Relaxed structures: SrCuBi

In SrCuBi, every Bi atom was replaced by As or Sb. Each began in the structure of SrCuBi, and the atoms and the lattice relaxed within its symmetry.

SrCuBi (P4/nmm), relaxed in PBEsol+D3(BJ) (GPAW):
{"group": "P4/nmm", "origin": 2, "cell": {"a": 4.605, "c": 7.039}, "sites": [["Bi", "2c", 0.25, 0.25, 0.218], ["Cu", "2a", 0.25, 0.75, 0], ["Sr", "2c", 0.25, 0.25, 0.6985]]}

SrCuBi (P4/nmm), relaxed in MS-B86bl (VASP):
{"group": "P4/nmm", "origin": 2, "cell": {"a": 4.772, "c": 7.276}, "sites": [["Bi", "2c", 0.25, 0.25, 0.2087], ["Cu", "2a", 0.25, 0.75, 0], ["Sr", "2c", 0.25, 0.25, 0.7036]]}

SrCuBi (P4/nmm), relaxed in LDA (SIESTA):
{"group": "P4/nmm", "origin": 2, "cell": {"a": 4.639, "c": 7.07}, "sites": [["Bi", "2c", 0.25, 0.25, 0.2191], ["Cu", "2a", 0.25, 0.75, 0], ["Sr", "2c", 0.25, 0.25, 0.7038]]}

SrCuAs (P4/nmm), relaxed in PBEsol (VASP):
{"group": "P4/nmm", "origin": 2, "cell": {"a": 4.291, "c": 6.932}, "sites": [["As", "2c", 0.25, 0.25, 0.2042], ["Cu", "2a", 0.25, 0.75, 0], ["Sr", "2c", 0.25, 0.25, 0.6852]]}

SrCuAs (P4/nmm), relaxed in MS-B86bl (VASP):
{"group": "P4/nmm", "origin": 2, "cell": {"a": 4.339, "c": 7.075}, "sites": [["As", "2c", 0.25, 0.25, 0.2011], ["Cu", "2a", 0.25, 0.75, 0], ["Sr", "2c", 0.25, 0.25, 0.6882]]}

SrCuAs (P4/nmm), relaxed in PBEsol0 (VASP):
{"group": "P4/nmm", "origin": 2, "cell": {"a": 4.309, "c": 6.927}, "sites": [["As", "2c", 0.25, 0.25, 0.2087], ["Cu", "2a", 0.25, 0.75, 0], ["Sr", "2c", 0.25, 0.25, 0.6869]]}

SrCuSb (P4/nmm), relaxed in PBEsol+D3(BJ) (GPAW):
{"group": "P4/nmm", "origin": 2, "cell": {"a": 4.483, "c": 6.985}, "sites": [["Cu", "2a", 0.25, 0.75, 0], ["Sb", "2c", 0.25, 0.25, 0.2105], ["Sr", "2c", 0.25, 0.25, 0.6895]]}

SrCuSb (P4/nmm), relaxed in MS-B86bl (VASP):
{"group": "P4/nmm", "origin": 2, "cell": {"a": 4.643, "c": 7.207}, "sites": [["Cu", "2a", 0.25, 0.75, 0], ["Sb", "2c", 0.25, 0.25, 0.2023], ["Sr", "2c", 0.25, 0.25, 0.6961]]}

SrCuSb (P4/nmm), relaxed in LDA (SIESTA):
{"group": "P4/nmm", "origin": 2, "cell": {"a": 4.523, "c": 7.009}, "sites": [["Cu", "2a", 0.25, 0.75, 0], ["Sb", "2c", 0.25, 0.25, 0.2112], ["Sr", "2c", 0.25, 0.25, 0.6945]]}

SrCuSb (P4/nmm), held on the lattice of SrCuBi, relaxed in PBEsol (VASP):
{"group": "P4/nmm", "origin": 2, "cell": {"a": 4.697, "c": 7.165}, "sites": [["Cu", "2a", 0.25, 0.75, 0], ["Sb", "2c", 0.25, 0.25, 0.2036], ["Sr", "2c", 0.25, 0.25, 0.7016]]}

SrCuSb (P4/nmm), held on the lattice of SrCuBi, relaxed in r2SCAN (VASP):
{"group": "P4/nmm", "origin": 2, "cell": {"a": 4.756, "c": 7.227}, "sites": [["Cu", "2a", 0.25, 0.75, 0], ["Sb", "2c", 0.25, 0.25, 0.2054], ["Sr", "2c", 0.25, 0.25, 0.702]]}

SrCuSb (P4/nmm), held on the lattice of SrCuBi, relaxed in MS-B86bl (VASP):
{"group": "P4/nmm", "origin": 2, "cell": {"a": 4.773, "c": 7.279}, "sites": [["Cu", "2a", 0.25, 0.75, 0], ["Sb", "2c", 0.25, 0.25, 0.1984], ["Sr", "2c", 0.25, 0.25, 0.703]]}
